Relaxed structures: In3Al2P5

Biaxial strain was applied to In3Al2P5 in the (001) plane. Positive strain is tensile. The atoms and the rest of the lattice relaxed, so that the only stress is the imposed one.

In3Al2P5 (I-4m2), -2% biaxial strain in the (001) plane, relaxed in PBEsol (VASP):
{"group": "I-4m2", "cell": {"a": 3.958, "c": 29.18}, "sites": [["Al", "4e", 0, 0, 0.2957], ["In", "2b", 0, 0, 0.5], ["In", "4e", 0, 0, 0.1058], ["P", "2c", 0, 0.5, 0.25], ["P", "4f", 0, 0.5, 0.0529], ["P", "4f", 0, 0.5, 0.6593]]}

In3Al2P5 (I-4m2), -1% biaxial strain in the (001) plane, relaxed in PBEsol (VASP):
{"group": "I-4m2", "cell": {"a": 3.998, "c": 28.872}, "sites": [["Al", "4e", 0, 0, 0.2043], ["In", "2a", 0, 0, 0], ["In", "4e", 0, 0, 0.3941], ["P", "2d", 0, 0.5, 0.75], ["P", "4f", 0, 0.5, 0.1594], ["P", "4f", 0, 0.5, 0.553]]}

In3Al2P5 (I-4m2), +1% biaxial strain in the (001) plane, relaxed in PBEsol (VASP):
{"group": "I-4m2", "cell": {"a": 4.079, "c": 28.235}, "sites": [["Al", "4e", 0, 0, 0.2045], ["In", "2a", 0, 0, 0], ["In", "4e", 0, 0, 0.3938], ["P", "2d", 0, 0.5, 0.75], ["P", "4f", 0, 0.5, 0.1598], ["P", "4f", 0, 0.5, 0.5531]]}

In3Al2P5 (I-4m2), +2% biaxial strain in the (001) plane, relaxed in PBEsol (VASP):
{"group": "I-4m2", "cell": {"a": 4.119, "c": 27.907}, "sites": [["Al", "4e", 0, 0, 0.2953], ["In", "2b", 0, 0, 0.5], ["In", "4e", 0, 0, 0.1063], ["P", "2c", 0, 0.5, 0.25], ["P", "4f", 0, 0.5, 0.0532], ["P", "4f", 0, 0.5, 0.66]]}

In3Al2P5 (I-4m2), +2% biaxial strain in the (001) plane, other dimensions held, relaxed in PBEsol (VASP):
{"group": "I-4m2", "cell": {"a": 4.119, "c": 28.557}, "sites": [["Al", "4e", 0, 0, 0.2045], ["In", "2a", 0, 0, 0], ["In", "4e", 0, 0, 0.3939], ["P", "2d", 0, 0.5, 0.75], ["P", "4f", 0, 0.5, 0.1596], ["P", "4f", 0, 0.5, 0.553]]}
